Relaxed structures: Ni7Al2Ga2

In Ni7Al2Ga2, every Ni atom was replaced by Fe, Cu or Pd. Each began in the structure of Ni7Al2Ga2, and the atoms and the lattice relaxed within its symmetry.

Pd7Al2Ga2 (P-6m2), held on the lattice of Ni7Al2Ga2, relaxed in PBE (VASP):
{"group": "P-6m2", "cell": {"a": 4.01, "c": 9.857}, "sites": [["Al", "1e", "2/3", "1/3", 0], ["Al", "1f", "2/3", "1/3", 0.5], ["Ga", "2h", "1/3", "2/3", 0.2987], ["Pd", "1c", "1/3", "2/3", 0], ["Pd", "2g", 0, 0, 0.1258], ["Pd", "2g", 0, 0, 0.3795], ["Pd", "2i", "2/3", "1/3", 0.2438]]}
